Relaxed structures: Hf2ZrNbS8

Biaxial strain was applied to Hf2ZrNbS8 in the (0001) plane. Positive strain is tensile. The atoms and the rest of the lattice relaxed, so that the only stress is the imposed one.

Hf2ZrNbS8 (P-3m1), -1% biaxial strain in the (0001) plane, relaxed in PBE+D3(BJ) (VASP):
{"group": "P-3m1", "cell": {"a": 3.505, "c": 23.003}, "sites": [["Hf", "2c", 0, 0, 0.2482], ["Nb", "1a", 0, 0, 0], ["S", "2d", "1/3", "2/3", 0.064], ["S", "2d", "1/3", "2/3", 0.3132], ["S", "2d", "1/3", "2/3", 0.5661], ["S", "2d", "1/3", "2/3", 0.8169], ["Zr", "1b", 0, 0, 0.5]]}

Hf2ZrNbS8 (P-3m1), -2% biaxial strain in the (0001) plane, relaxed in PBE+D3(BJ) (VASP):
{"group": "P-3m1", "cell": {"a": 3.47, "c": 23.072}, "sites": [["Hf", "2c", 0, 0, 0.2483], ["Nb", "1a", 0, 0, 0], ["S", "2d", "1/3", "2/3", 0.0644], ["S", "2d", "1/3", "2/3", 0.3137], ["S", "2d", "1/3", "2/3", 0.5666], ["S", "2d", "1/3", "2/3", 0.8174], ["Zr", "1b", 0, 0, 0.5]]}

Hf2ZrNbS8 (P-3m1), -3% biaxial strain in the (0001) plane, relaxed in PBE+D3(BJ) (VASP):
{"group": "P-3m1", "cell": {"a": 3.434, "c": 23.134}, "sites": [["Hf", "2c", 0, 0, 0.2484], ["Nb", "1a", 0, 0, 0], ["S", "2d", "1/3", "2/3", 0.0649], ["S", "2d", "1/3", "2/3", 0.3143], ["S", "2d", "1/3", "2/3", 0.5671], ["S", "2d", "1/3", "2/3", 0.8178], ["Zr", "1b", 0, 0, 0.5]]}

Hf2ZrNbS8 (P-3m1), -3% biaxial strain in the (0001) plane, other dimensions held, relaxed in PBE+D3(BJ) (VASP):
{"group": "P-3m1", "cell": {"a": 3.434, "c": 22.925}, "sites": [["Hf", "2c", 0, 0, 0.2484], ["Nb", "1a", 0, 0, 0], ["S", "2d", "1/3", "2/3", 0.0654], ["S", "2d", "1/3", "2/3", 0.3148], ["S", "2d", "1/3", "2/3", 0.5677], ["S", "2d", "1/3", "2/3", 0.8183], ["Zr", "1b", 0, 0, 0.5]]}
